Relaxed structures: MgAg2

Films of MgAg2 with (110) faces were cut to different thicknesses. Each has the bulk's composition, and bare surfaces. Indices refer to the conventional cell of the ordered crystal (C2/m). On the cubic axes of the simpler crystal in which Mg and Ag aren't told apart, (110) is of the type {331}. The in-plane lattice was held at the bulk's, and all atoms relaxed.

The (110) surface of MgAg2 (C2/m), 5.9 Å film, relaxed in PBE (VASP):
12
Lattice="5.9122 -0.0001 0 -1.2959 6.2758 0 0 0 17.996" pbc="T T F"
Mg 0.186 4.337 6.679
Ag 0.025 0.541 7.089
Ag 2.932 0.56 7.077
Ag 3.151 4.408 7.059
Ag 1.463 2.624 8.468
Mg 4.433 2.486 8.588
Mg 0.183 6.038 9.408
Ag 3.153 5.901 9.528
Ag -0.025 1.708 10.907
Ag 2.98 1.688 10.919
Ag 1.466 4.117 10.937
Mg 4.43 4.187 11.317

The (110) surface of MgAg2 (C2/m), 8.9 Å film, relaxed in PBE (VASP):
18
Lattice="5.9122 -0.0001 0 -1.2959 6.2758 0 0 0 20.9702" pbc="T T F"
Mg 0.164 4.701 6.479
Ag 3.121 4.724 6.759
Ag 0.012 0.733 7.497
Ag 2.911 0.744 7.484
Mg 4.411 2.944 8.442
Ag 1.45 3.059 8.436
Mg 0.193 5.507 9.458
Ag 3.148 5.419 9.592
Ag 0 1.499 10.485
Ag 2.956 1.499 10.485
Ag 1.468 3.854 11.379
Mg 4.423 3.767 11.512
Mg 1.501 0.054 12.528
Ag 3.166 6.215 12.534
Ag -0.012 2.266 13.473
Ag 3.001 2.254 13.486
Ag 1.495 4.55 14.211
Mg 4.452 4.572 14.492

The (110) surface of MgAg2 (C2/m), 11.9 Å film, relaxed in PBE (VASP):
24
Lattice="5.9122 -0.0001 0 -1.2959 6.2758 0 0 0 23.9443" pbc="T T F"
Mg 0.168 4.705 6.501
Ag 3.122 4.739 6.792
Ag 0.026 0.766 7.433
Ag 2.91 0.784 7.434
Mg 4.419 2.925 8.451
Ag 1.442 3.07 8.473
Mg 0.201 5.537 9.423
Ag 3.148 5.443 9.584
Ag -0.005 1.49 10.511
Ag 2.949 1.503 10.499
Ag 1.467 3.867 11.427
Mg 4.424 3.763 11.483
Ag 3.149 6.156 12.518
Mg 0.192 6.26 12.462
Ag 2.963 2.244 13.446
Ag 0.005 2.258 13.433
Ag 1.469 4.58 14.36
Mg 4.415 4.486 14.521
Ag 4.47 0.677 15.471
Mg 1.493 0.822 15.493
Ag -0.026 2.982 16.512
Ag 3.002 2.963 16.511
Ag 1.494 5.284 17.153
Mg 4.448 5.319 17.443
